Tetragonal Na2LiGaI4 from first principles

This crystal was modelled from Na3GaI4 (I4/mmm) by replacing 33.3% of the Na by Li in an ordered pattern.

We optimised the atoms and lattice with plane-wave r2SCAN in our DFT code, keeping the symmetry. We then ran the hybrid HSE06 (VASP) on the result. For comparison we relaxed it with PBEsol (our DFT code).

Computing times, on virtual CPUs of a shared AMD EPYC server
Method | k-points | One run
r2SCAN (our DFT code) | 5×5×5 | 42 s on 1 CPU
PBEsol (our DFT code) | 5×5×5 | 25 s on 1 CPU
r2SCAN (our DFT code, second run) | 5×5×5 | 50 s on 2 CPUs
HSE06 (VASP) | 3×3×3 | not given
HSE03 (VASP) | 3×3×3 | not given
One run is the wall time to compute the 8-atom cell from scratch, at fixed geometry with those k-points, plus any analysis of its bands, orbitals and charges, which differs between methods.

Spin-orbit coupling is left out of the properties listed below, though the crystal holds I. The formation energy's elemental references include the I2 molecule.

{"space_group": "I4/mmm (No. 139)", "abc_angstrom": [6.437, 6.437, 12.695], "angles": [90, 90, 90], "sites": [["Li", "2a", 0, 0, 0], ["Na", "4d", 0, 0.5, 0.25], ["Ga", "2b", 0, 0, 0.5], ["I", "4c", 0, 0.5, 0], ["I", "4e", 0, 0, 0.235]]}

Na has 6 I at 3.17 to 3.22 Å; Li has 6 I at 2.98 to 3.22 Å; Ga has 6 I at 3.22 to 3.36 Å.

Band gap (eV): r2SCAN gives 2.29, HSE06 gives 2.59, PBEsol gives 1.77
Formation energy (eV/atom): r2SCAN gives −1.263, PBEsol gives −1.152
Volume per atom (Å³): r2SCAN gives 32.88, PBEsol gives 31.34
Bulk modulus (GPa): PBEsol gives 19
Harmonic-mean electron mass (m_e): r2SCAN gives 0.281, PBEsol gives 0.251
Harmonic-mean hole mass (m_e): r2SCAN gives 0.31, PBEsol gives 0.27

In r2SCAN the gap is direct; the valence edge is mainly I p and Ga s; the conduction edge is mainly Ga p. HLE16 in the program VASP disagrees on the harmonic-mean electron mass, giving 0.414 m_e.

At 0 K, r2SCAN finds it unstable, with imaginary vibration at the zone centre (down to 76i cm⁻¹).